Relaxed structures: YbNiC2

One point defect at a time was put into YbNiC2: C vacancy; Yb vacancy. The perfect cell has 32 atoms. Its lattice was held, and the atoms relaxed.

YbNiC2 (Amm2), spin-polarized, relaxed in PBEsol (VASP):
{"group": "Amm2", "cell": {"a": 3.493, "b": 4.483, "c": 5.911}, "sites": [["C", "4e", 0.5, 0.1485, 0.6917], ["Ni", "2b", 0.5, 0, 0.3792], ["Yb", "2a", 0, 0, 0.0009]]}

A neutral C vacancy in YbNiC2 (Amm2), 32-atom cell, spin-polarized, relaxed in PBEsol (VASP):
31
Lattice="0 4.4829 5.9107 0 -4.4829 5.9107 6.9859 -4.4829 0" pbc="T T T"
Yb 0.009 0.01 0.045
C 5.208 -3.823 1.832
Yb 6.93 -2.221 2.948
Yb 3.532 -2.242 2.966
Ni 1.746 0.053 3.55
Ni 5.237 -4.482 3.684
C 1.746 -1.537 4.714
C 1.746 1.587 4.676
C 5.242 -6.059 4.795
C 1.746 -2.865 4.759
C 5.223 -2.911 4.795
C 5.237 -1.576 4.795
Yb 6.975 -4.512 5.903
Yb 3.504 -0.029 5.903
Yb 3.484 -4.473 5.956
Ni 1.746 2.087 6.531
Ni 5.209 -6.729 6.627
Ni 5.27 -2.246 6.627
Ni 1.746 -2.3 6.687
C 5.231 -5.152 7.738
C 5.271 -3.823 7.743
C 1.746 -0.673 7.742
C 5.248 -0.669 7.738
C 1.746 0.671 7.74
C 1.746 -3.734 7.83
Yb 3.549 -2.221 8.859
Yb 6.947 -2.242 8.876
Ni 5.242 -4.482 9.595
Ni 1.746 0.02 9.578
C 5.256 -2.911 10.705
C 1.746 -1.564 10.662

A neutral Yb vacancy in YbNiC2 (Amm2), 32-atom cell, spin-polarized, relaxed in PBEsol (VASP):
{"group": "Fmm2", "cell": {"a": 8.966, "b": 13.972, "c": 11.821}, "sites": [["C", "16e", 0.0736, 0.1264, 0.153], ["C", "16e", 0.0741, 0.1231, 0.654], ["C", "16e", 0.1758, 0.1246, 0.4037], ["C", "16e", 0.1767, 0.1286, 0.9028], ["Ni", "8c", 0, 0.1245, 0.3111], ["Ni", "8c", 0, 0.1274, 0.8129], ["Ni", "16e", 0.2499, 0.1248, 0.0613], ["Yb", "4a", 0, 0, 0.4987], ["Yb", "8b", 0.25, 0.25, 0.2483], ["Yb", "8c", 0, 0.248, 0.0006], ["Yb", "8d", 0.2485, 0, 0.2505]]}
